Computed properties of MoCo4Ga3 (P4/mmm)

This crystal was derived from CrCo4Ga3 (P4/mmm) by replacing Cr by Mo.

How was it computed?
We optimised the atoms and lattice with plane-wave PBEsol in our DFT code, keeping the symmetry. For comparison we relaxed it with the hybrid HSE06 (our DFT code), the machine-learned potential PET-OMat-S and r2SCAN (our DFT code).

Computing times, on virtual CPUs of a shared AMD EPYC server
Method | k-points | One run
PBEsol (our DFT code) | 13×13×3 | 28 s on 1 CPU
r2SCAN (our DFT code) | 13×13×3 | 25 s on 1 CPU
OFR2 (VASP) | 13×13×3 | not given
HSE06 (our DFT code) | 11×11×3 | 30 s on 6 CPUs
PET-OMat-S | n/a | under 1 s on 1 CPU
One run is the wall time to compute the 8-atom cell from scratch, at fixed geometry with those k-points, plus any analysis of its bands, orbitals and charges, which differs between methods.

The properties listed below are for a state with no moment on Co. HSE06 tends to make a metal's bands too wide and its moments too large, so a GGA is often nearer to measurement. The density of states is a broadened average over interpolated bands, and can be 20% or more from the value at the Fermi level itself. A review of the runs doubts the formation energy and density of states from HSE06 (our DFT code), as a missing or small moment may come from starting with too little spin, or none.

Where are the atoms?
data_MoCo4Ga3
_symmetry_space_group_name_H-M 'P4/mmm'
_symmetry_Int_Tables_number 123
_cell_length_a 2.74
_cell_length_b 2.74
_cell_length_c 12.46
_cell_angle_alpha 90
_cell_angle_beta 90
_cell_angle_gamma 90
loop_
_atom_site_label
_atom_site_fract_x
_atom_site_fract_y
_atom_site_fract_z
Mo1 0 0 0
Co1 0.5 0.5 0.1386
Co2 0.5 0.5 0.3803
Ga1 0 0 0.5
Ga2 0 0 0.2591

What does the calculation predict?
Property | PBEsol | HSE06 | PET-OMat-S | r2SCAN
Formation energy (eV/atom) | −0.253 | 0.067 | −0.197 | −0.092
Volume per atom (Å³) | 11.70 | 11.64 | 12.19 | 11.77
Bulk modulus (GPa) | 221 | n/a | 190 | 223
Density of states at E_F (states/eV per atom) | 0.64 | 0.19 | n/a | 0.59
Shear modulus (GPa) | 91 | n/a | 84 | 103
Debye temperature from elasticity (K) | 451 | n/a | 438 | 479
Highest phonon at Γ (cm⁻¹) | 270 | n/a | 253 | 277

It has no band gap in PBEsol, and the states at the Fermi level are mainly Co d. It has none in HSE06 either.

What is known of its stability?
At 0 K, PBEsol finds no imaginary vibration at the zone centre.